LaRu2In2C (P4/mmm)

This crystal was built from LaRu2Zn2C (P4/mmm) by replacing Zn by In.

Method
Our DFT code relaxed the cell in r2SCAN, with our DFT code's soft PAW datasets, plane waves to 500 eV, Gaussian smearing of 0.1 eV. A copy was also relaxed with the hybrid HSE06 (our DFT code) and PBEsol (our DFT code).

Computing times, on virtual CPUs of a shared AMD EPYC server
Method | k-points | One run
r2SCAN (our DFT code) | 9×9×7 | 45 s on 1 CPU
r2SCAN (VASP) | 9×9×7 | not given
PBEsol (our DFT code) | 9×9×7 | 24 s on 1 CPU
r2SCAN-L (VASP) | 9×9×7 | not given
r2SCAN+SOC (our DFT code) | 9×9×7 | 68 s on 1 CPU
HSE06 (our DFT code) | 7×7×6 | 33 s on 4 CPUs
PBEsol+DMFT (w2dynamics) | 10×10×6 | not given
One run is the wall time to compute the 6-atom cell from scratch, at fixed geometry with those k-points, plus any analysis of its bands, orbitals and charges, which differs between methods. DMFT's k-points and times are for primitive cells, which can have fewer atoms, and one run covers its bands and all the iterations of its loop.

A machine-learned potential finds that this structure, once disturbed, distorts and gains at least 45 meV per atom. The formation energy's elemental references include diamond-cubic C. HSE06 tends to make a metal's bands too wide and its moments too large, so a GGA is often nearer to measurement. The density of states is a broadened average over interpolated bands, and can be 20% or more from the value at the Fermi level itself.

Properties
Property | Method and value
Formation energy (eV/atom) | r2SCAN gives −0.244, HSE06 gives −0.271, PBEsol gives −0.170
Volume per atom (Å³) | r2SCAN gives 18.36, HSE06 gives 18.18, PBEsol gives 17.89
Bulk modulus (GPa) | PBEsol gives 143
Density of states at E_F (states/eV per atom) | r2SCAN gives 0.54, HSE06 gives 0.45, PBEsol gives 0.55
Shear modulus (GPa) | PBEsol gives 85
Debye temperature from elasticity (K) | PBEsol gives 388

It has no band gap in r2SCAN, and the states at the Fermi level are mainly La d and Ru d. It has none in HSE06 either. Dynamical mean-field theory (PBEsol+DMFT in w2dynamics; U = 4.7 eV and J = 0.62 eV on Ru d; no 4f states) describes the paramagnet at 600 K. Such results depend on U and J. The paramagnet is a Fermi liquid. It has a mass enhancement of 1.1 and no large unscreened d moment.

Stability
At 0 K, PBEsol finds no imaginary vibration at the zone centre, though the machine-learned potential PET-OMAD-S finds it unstable, with imaginary vibration at the zone centre (down to 35i cm⁻¹).

Structure
data_LaRu2In2C
_symmetry_space_group_name_H-M 'P4/mmm'
_symmetry_Int_Tables_number 123
_cell_length_a 4.195
_cell_length_b 4.195
_cell_length_c 6.262
_cell_angle_alpha 90
_cell_angle_beta 90
_cell_angle_gamma 90
loop_
_atom_site_label
_atom_site_fract_x
_atom_site_fract_y
_atom_site_fract_z
C1 0 0 0.5
In1 0.5 0.5 0.2281
Ru1 0 0.5 0.5
La1 0 0 0